Relaxed structures: B2Al2PAs3

In B2Al2PAs3, a fraction x of the Al atoms was replaced by In. Every composition used one cell of 8 atoms with 2 of these sites, and the atoms and the lattice relaxed.

B2Al2PAs3 (Cm), relaxed in HSE06 (our DFT code):
{"group": "Cm", "cell": {"a": 13.831, "b": 3.629, "c": 6.285, "beta": 117.02}, "sites": [["Al", "2a", 0.2486, 0.5, 0.0743], ["Al", "2a", 0.2518, 0, 0.5931], ["As", "2a", 0.1711, 0.5, 0.3379], ["As", "2a", 0.4496, 0.5, 0.2822], ["As", "2a", 0.452, 0, 0.7858], ["B", "2a", 0.003, 0.5, 0.17], ["B", "2a", 0.007, 0, 0.6732], ["P", "2a", 0.1688, 0, 0.8356]]}

B2Al2PAs3 (Cm), relaxed in M06-SX (VASP):
{"group": "Cm", "cell": {"a": 13.775, "b": 3.605, "c": 6.243, "beta": 116.95}, "sites": [["Al", "2a", 0.2493, 0.5, 0.0747], ["Al", "2a", 0.2524, 0, 0.5939], ["As", "2a", 0.1712, 0.5, 0.3378], ["As", "2a", 0.4495, 0.5, 0.282], ["As", "2a", 0.4519, 0, 0.7858], ["B", "2a", 0.003, 0.5, 0.17], ["B", "2a", 0.0064, 0, 0.6727], ["P", "2a", 0.1682, 0, 0.8352]]}

B2Al2PAs3 (Cm), relaxed in LDA (CP2K):
{"group": "Cm", "cell": {"a": 13.703, "b": 3.595, "c": 6.226, "beta": 117.01}, "sites": [["Al", "2a", 0.2489, 0.5, 0.0744], ["Al", "2a", 0.2519, 0, 0.5931], ["As", "2a", 0.1711, 0.5, 0.3377], ["As", "2a", 0.4495, 0.5, 0.2821], ["As", "2a", 0.4519, 0, 0.7859], ["B", "2a", 0.0028, 0.5, 0.1698], ["B", "2a", 0.0071, 0, 0.6734], ["P", "2a", 0.1687, 0, 0.8355]]}

B2AlInPAs3 (Cm), relaxed in PBEsol (our DFT code):
{"group": "Cm", "cell": {"a": 14.139, "b": 3.684, "c": 6.356, "beta": 116.66}, "sites": [["Al", "2a", 0.2502, 0, 0.594], ["As", "2a", 0.1707, 0.5, 0.3471], ["As", "2a", 0.4499, 0, 0.7872], ["As", "2a", 0.4574, 0.5, 0.2894], ["B", "2a", 0.0036, 0, 0.6713], ["B", "2a", 0.0069, 0.5, 0.1743], ["In", "2a", 0.2546, 0.5, 0.075], ["P", "2a", 0.1588, 0, 0.8136]]}

B2AlInPAs3 (Cm), relaxed in HSE06 (our DFT code):
{"group": "Cm", "cell": {"a": 14.145, "b": 3.698, "c": 6.39, "beta": 116.73}, "sites": [["Al", "2a", 0.2495, 0, 0.5927], ["As", "2a", 0.1709, 0.5, 0.348], ["As", "2a", 0.4498, 0, 0.7865], ["As", "2a", 0.4569, 0.5, 0.2887], ["B", "2a", 0.0041, 0, 0.671], ["B", "2a", 0.0068, 0.5, 0.1743], ["In", "2a", 0.2538, 0.5, 0.0758], ["P", "2a", 0.1602, 0, 0.815]]}

B2AlInPAs3 (Cm), relaxed in M06-SX (VASP):
{"group": "Cm", "cell": {"a": 14.107, "b": 3.671, "c": 6.344, "beta": 116.6}, "sites": [["Al", "2a", 0.2495, 0, 0.5937], ["As", "2a", 0.1715, 0.5, 0.3474], ["As", "2a", 0.449, 0, 0.7869], ["As", "2a", 0.458, 0.5, 0.2899], ["B", "2a", 0.0027, 0, 0.6709], ["B", "2a", 0.0076, 0.5, 0.1753], ["In", "2a", 0.2554, 0.5, 0.0746], ["P", "2a", 0.1583, 0, 0.8132]]}

B2AlInPAs3 (Cm), relaxed in LDA (CP2K):
{"group": "Cm", "cell": {"a": 14.025, "b": 3.663, "c": 6.321, "beta": 116.71}, "sites": [["Al", "2a", 0.25, 0, 0.5932], ["As", "2a", 0.171, 0.5, 0.3486], ["As", "2a", 0.4496, 0, 0.7869], ["As", "2a", 0.4573, 0.5, 0.2892], ["B", "2a", 0.0038, 0, 0.6713], ["B", "2a", 0.0068, 0.5, 0.1744], ["In", "2a", 0.2542, 0.5, 0.0752], ["P", "2a", 0.1594, 0, 0.8132]]}

B2In2PAs3 (Cm), relaxed in PBEsol (our DFT code):
{"group": "Cm", "cell": {"a": 14.487, "b": 3.734, "c": 6.479, "beta": 116.49}, "sites": [["As", "2a", 0.1609, 0.5, 0.3276], ["As", "2a", 0.4547, 0.5, 0.2867], ["As", "2a", 0.4575, 0, 0.7913], ["B", "2a", 0.0028, 0.5, 0.169], ["B", "2a", 0.0077, 0, 0.6743], ["In", "2a", 0.2531, 0.5, 0.0788], ["In", "2a", 0.2569, 0, 0.5988], ["P", "2a", 0.1584, 0, 0.8255]]}

B2In2PAs3 (Cm), relaxed in HSE06 (our DFT code):
{"group": "Cm", "cell": {"a": 14.491, "b": 3.764, "c": 6.523, "beta": 116.73}, "sites": [["As", "2a", 0.162, 0.5, 0.3289], ["As", "2a", 0.4542, 0.5, 0.2866], ["As", "2a", 0.4571, 0, 0.7912], ["B", "2a", 0.0033, 0.5, 0.1699], ["B", "2a", 0.0082, 0, 0.675], ["In", "2a", 0.2517, 0.5, 0.078], ["In", "2a", 0.2554, 0, 0.5958], ["P", "2a", 0.16, 0, 0.8265]]}
